Ti3NbN (Pm-3m)

This crystal was derived from Hf3TaN (Pm-3m) by replacing Ta by Nb, then replacing Hf by Ti.

How was it computed?
Structure relaxed by r2SCAN in the program VASP. Also run on that structure: the hybrid HSE06 (VASP) and RPA@r2SCAN (VASP). Relaxed separately: PBEsol (VASP).

Computing times, on virtual CPUs of a shared Intel Xeon server
Method | k-points | One run
r2SCAN (VASP) | 8×8×8 | 78 s on 1 CPU
PBEsol (VASP) | 8×8×8 | 36 s on 1 CPU
revTPSS (VASP) | 8×8×8 | 1.7 min on 1 CPU
MS0 (VASP) | 8×8×8 | 2.9 min on 1 CPU
HSE06 (VASP) | 8×8×8 | 12 min on 16 CPUs
RPA@r2SCAN (VASP) | n/a | 72 min on 16 CPUs
One run is the wall time to compute the 5-atom cell from scratch, at fixed geometry with those k-points, plus any analysis of its bands, orbitals and charges, which differs between methods. HSE06 (VASP) takes its exact exchange from every second k-point along each axis. The RPA's time for a cell covers about twenty starts of its program, on the primitive cell and several k-meshes, which count as one run.

The RPA's numerical error is about 5 meV per atom in a crystal with a clear gap and 15 in one without, or at times three times that, so it doesn't resolve smaller differences. HSE06 tends to make a metal's bands too wide and its moments too large, so a GGA is often nearer to measurement. The density of states is a broadened average over interpolated bands, and can be 20% or more from the value at the Fermi level itself.

Where are the atoms?
The crystal is cubic (Pm-3m). Its primitive cell in fractional coordinates:
a, b, c = 4.172, 4.172, 4.172 Å; α, β, γ = 90°, 90°, 90°
N 0.5 0.5 0.5
Ti 0 0.5 0.5
Ti 0.5 0 0.5
Ti 0.5 0.5 0
Nb 0 0 0

What does the calculation predict?
Property | Method and value
Formation energy (eV/atom) | r2SCAN gives −0.828, PBEsol gives −0.814, RPA@r2SCAN gives −0.721
Volume per atom (Å³) | r2SCAN gives 14.53, PBEsol gives 14.10
Bulk modulus (GPa) | r2SCAN gives 181, PBEsol gives 185
Density of states at E_F (states/eV per atom) | r2SCAN gives 0.54, HSE06 gives 0.38, PBEsol gives 0.58
Shear modulus (GPa) | r2SCAN gives 87, PBEsol gives 86
Debye temperature from elasticity (K) | r2SCAN gives 530, PBEsol gives 525
Highest phonon at Γ (cm⁻¹) | PBEsol gives 599

It has no band gap in r2SCAN, and the states at the Fermi level are mainly Ti d and Nb d. It has none in HSE06 either.

What is known of its stability?
At 0 K, PBEsol finds no imaginary vibration at the zone centre, though the machine-learned potential PET-OMat-S finds it unstable, with imaginary vibration in a supercell of 40 atoms (down to 44i cm⁻¹).